Relaxed structures: Cr2OSBr2

Hydrostatic pressure was applied to Cr2OSBr2. The atoms and the lattice relaxed at each pressure.

Cr2OSBr2 (Pmmn), spin-polarized, unstable to distortion according to a learned potential, relaxed in rVV10:
{"group": "Pmmn", "origin": 2, "cell": {"a": 3.425, "b": 4.472, "c": 16.098}, "sites": [["Br", "2a", 0.25, 0.25, 0.4212], ["Br", "2a", 0.25, 0.25, 0.9225], ["Cr", "2b", 0.25, 0.75, 0.1929], ["Cr", "2b", 0.25, 0.75, 0.6932], ["O", "2a", 0.25, 0.25, 0.7288], ["S", "2a", 0.25, 0.25, 0.2097]]}

Cr2OSBr2 (Pmmn), at 0.5 GPa, spin-polarized, relaxed in r2SCAN+rVV10:
{"group": "Pmmn", "origin": 2, "cell": {"a": 3.373, "b": 4.441, "c": 15.893}, "sites": [["Br", "2a", 0.25, 0.25, 0.4201], ["Br", "2a", 0.25, 0.25, 0.9215], ["Cr", "2b", 0.25, 0.75, 0.1941], ["Cr", "2b", 0.25, 0.75, 0.6942], ["O", "2a", 0.25, 0.25, 0.7278], ["S", "2a", 0.25, 0.25, 0.2073]]}

Cr2OSBr2 (Pmmn), at 0.5 GPa, spin-polarized, relaxed in rVV10:
{"group": "Pmmn", "origin": 2, "cell": {"a": 3.42, "b": 4.465, "c": 15.892}, "sites": [["Br", "2a", 0.25, 0.25, 0.4231], ["Br", "2a", 0.25, 0.25, 0.9242], ["Cr", "2b", 0.25, 0.75, 0.1925], ["Cr", "2b", 0.25, 0.75, 0.6925], ["O", "2a", 0.25, 0.25, 0.7281], ["S", "2a", 0.25, 0.25, 0.2091]]}

Cr2OSBr2 (Pmmn), at 1 GPa, spin-polarized, relaxed in r2SCAN+rVV10:
{"group": "Pmmn", "origin": 2, "cell": {"a": 3.369, "b": 4.435, "c": 15.702}, "sites": [["Br", "2a", 0.25, 0.25, 0.4218], ["Br", "2a", 0.25, 0.25, 0.9231], ["Cr", "2b", 0.25, 0.75, 0.1938], ["Cr", "2b", 0.25, 0.75, 0.6936], ["O", "2a", 0.25, 0.25, 0.7272], ["S", "2a", 0.25, 0.25, 0.2066]]}

Cr2OSBr2 (Pmmn), at 1 GPa, spin-polarized, relaxed in rVV10:
{"group": "Pmmn", "origin": 2, "cell": {"a": 3.415, "b": 4.459, "c": 15.718}, "sites": [["Br", "2a", 0.25, 0.25, 0.4247], ["Br", "2a", 0.25, 0.25, 0.9256], ["Cr", "2b", 0.25, 0.75, 0.1922], ["Cr", "2b", 0.25, 0.75, 0.692], ["O", "2a", 0.25, 0.25, 0.7275], ["S", "2a", 0.25, 0.25, 0.2085]]}

Cr2OSBr2 (Pmmn), at 1.5 GPa, spin-polarized, relaxed in r2SCAN+rVV10:
{"group": "Pmmn", "origin": 2, "cell": {"a": 3.363, "b": 4.43, "c": 15.531}, "sites": [["Br", "2a", 0.25, 0.25, 0.4233], ["Br", "2a", 0.25, 0.25, 0.9245], ["Cr", "2b", 0.25, 0.75, 0.1935], ["Cr", "2b", 0.25, 0.75, 0.6932], ["O", "2a", 0.25, 0.25, 0.7267], ["S", "2a", 0.25, 0.25, 0.2059]]}

Cr2OSBr2 (Pmmn), at 1.5 GPa, spin-polarized, relaxed in rVV10:
{"group": "Pmmn", "origin": 2, "cell": {"a": 3.41, "b": 4.453, "c": 15.567}, "sites": [["Br", "2a", 0.25, 0.25, 0.426], ["Br", "2a", 0.25, 0.25, 0.9267], ["Cr", "2b", 0.25, 0.75, 0.192], ["Cr", "2b", 0.25, 0.75, 0.6916], ["O", "2a", 0.25, 0.25, 0.727], ["S", "2a", 0.25, 0.25, 0.2079]]}
